Relaxed structures: TiCrI6

In TiCrI6, every Cr atom was replaced by Al or Fe. Each began in the structure of TiCrI6, and the atoms and the lattice relaxed within its symmetry.

TiCrI6 (R3), spin-polarized, relaxed in rVV10:
{"group": "R3", "cell": {"a": 6.997, "c": 19.745}, "sites": [["Cr", "3a", 0, 0, 0.1665], ["I", "9b", 0.014, 0.3387, 0.9145], ["I", "9b", 0.0146, 0.678, 0.7522], ["Ti", "3a", 0, 0, 0.8336]]}

TiAlI6 (R3), held on the lattice of TiCrI6, spin-polarized, relaxed in rVV10:
{"group": "R3", "cell": {"a": 6.997, "c": 19.746}, "sites": [["Al", "3a", 0, 0, 0.1664], ["I", "9b", 0.0122, 0.6788, 0.7516], ["I", "9b", 0.0125, 0.3359, 0.915], ["Ti", "3a", 0, 0, 0.8338]]}
